Relaxed structures: NiAl

The outermost plane of Al on both faces of a (110) film of NiAl was replaced by Mg, Ti or Fe. The film has 14 atoms in its cell. They relaxed, at the in-plane lattice that an earlier step gave it.

A (110) film of NiAl, about 14 Å thick, relaxed in PBE (GPAW):
14
Lattice="2.8928 0 0 0 4.0911 0 0 0 25.2737" pbc="T T F"
Al 0 2.046 6.41
Ni 1.446 0 6.588
Al 0 0 8.531
Ni 1.446 2.046 8.562
Ni 1.446 0 10.575
Al 0 2.046 10.595
Al 0 0 12.637
Ni 1.446 2.046 12.637
Ni 1.446 0 14.699
Al 0 2.046 14.679
Al 0 0 16.742
Ni 1.446 2.046 16.712
Ni 1.446 0 18.686
Al 0 2.046 18.864

A (110) film of NiAl, about 14 Å thick, relaxed in LDA (SIESTA):
14
Lattice="2.8928 0 0 0 4.0911 0 0 0 25.2737" pbc="T T F"
Al 0 2.046 6.639
Ni 1.446 0 6.822
Al 0 0 8.687
Ni 1.446 2.046 8.705
Ni 1.446 0 10.651
Al 0 2.046 10.666
Al 0 0 12.637
Ni 1.446 2.046 12.637
Ni 1.446 0 14.623
Al 0 2.046 14.607
Al 0 0 16.587
Ni 1.446 2.046 16.569
Ni 1.446 0 18.452
Al 0 2.046 18.635

A (110) film of NiAl, about 14 Å thick, with Mg for the outermost Al, relaxed in PBE (GPAW):
14
Lattice="2.8928 0 0 0 4.0911 0 0 0 25.4481" pbc="T T F"
Mg 0 2.046 6.157
Ni 1.446 0 6.756
Al 0 0 8.638
Ni 1.446 2.046 8.639
Ni 1.446 0 10.66
Al 0 2.046 10.676
Al 0 0 12.724
Ni 1.446 2.046 12.724
Ni 1.446 0 14.788
Al 0 2.046 14.772
Al 0 0 16.81
Ni 1.446 2.046 16.809
Ni 1.446 0 18.692
Mg 0 2.046 19.291

A (110) film of NiAl, about 14 Å thick, with Mg for the outermost Al, relaxed in LDA (SIESTA):
14
Lattice="2.8928 0 0 0 4.0911 0 0 0 25.4481" pbc="T T F"
Mg 0 2.046 6.462
Ni 1.446 0 6.982
Al 0 0 8.79
Ni 1.446 2.046 8.8
Ni 1.446 0 10.739
Al 0 2.046 10.751
Al 0 0 12.724
Ni 1.446 2.046 12.724
Ni 1.446 0 14.709
Al 0 2.046 14.697
Ni 1.446 2.046 16.648
Al 0 0 16.658
Ni 1.446 0 18.466
Mg 0 2.046 18.987

A (110) film of NiAl, about 14 Å thick, with Ti for the outermost Al, relaxed in PBE (GPAW):
14
Lattice="2.8928 0 0 0 4.0911 0 0 0 25.4481" pbc="T T F"
Ti 0 2.046 6.395
Ni 1.446 0 6.687
Ni 1.446 2.046 8.512
Al 0 0 8.651
Ni 1.446 0 10.697
Al 0 2.046 10.653
Al 0 0 12.724
Ni 1.446 2.046 12.724
Ni 1.446 0 14.751
Al 0 2.046 14.795
Al 0 0 16.797
Ni 1.446 2.046 16.936
Ni 1.446 0 18.761
Ti 0 2.046 19.053

A (110) film of NiAl, about 14 Å thick, with Ti for the outermost Al, relaxed in LDA (SIESTA):
14
Lattice="2.8928 0 0 0 4.0911 0 0 0 25.4481" pbc="T T F"
Ti 0 2.046 6.639
Ni 1.446 0 6.909
Ni 1.446 2.046 8.668
Al 0 0 8.795
Al 0 2.046 10.731
Ni 1.446 0 10.766
Al 0 0 12.724
Ni 1.446 2.046 12.724
Ni 1.446 0 14.682
Al 0 2.046 14.717
Al 0 0 16.653
Ni 1.446 2.046 16.78
Ni 1.446 0 18.539
Ti 0 2.046 18.809

A (110) film of NiAl, about 14 Å thick, with Fe for the outermost Al, spin-polarized, relaxed in PBE (GPAW):
14
Lattice="2.8928 0 0 0 4.0911 0 0 0 25.4481" pbc="T T F"
Fe 0 2.046 6.559
Ni 1.446 0 6.707
Al 0 0 8.641
Ni 1.446 2.046 8.598
Ni 1.446 0 10.673
Al 0 2.046 10.673
Al 0 0 12.724
Ni 1.446 2.046 12.724
Ni 1.446 0 14.775
Al 0 2.046 14.775
Al 0 0 16.807
Ni 1.446 2.046 16.85
Ni 1.446 0 18.741
Fe 0 2.046 18.889

A (110) film of NiAl, about 14 Å thick, with Fe for the outermost Al, spin-polarized, relaxed in LDA (SIESTA):
14
Lattice="2.8928 0 0 0 4.0911 0 0 0 25.4481" pbc="T T F"
Fe 0 2.046 6.832
Ni 1.446 0 6.937
Al 0 0 8.785
Ni 1.446 2.046 8.754
Ni 1.446 0 10.745
Al 0 2.046 10.749
Al 0 0 12.724
Ni 1.446 2.046 12.724
Ni 1.446 0 14.703
Al 0 2.046 14.699
Al 0 0 16.663
Ni 1.446 2.046 16.694
Ni 1.446 0 18.511
Fe 0 2.046 18.616
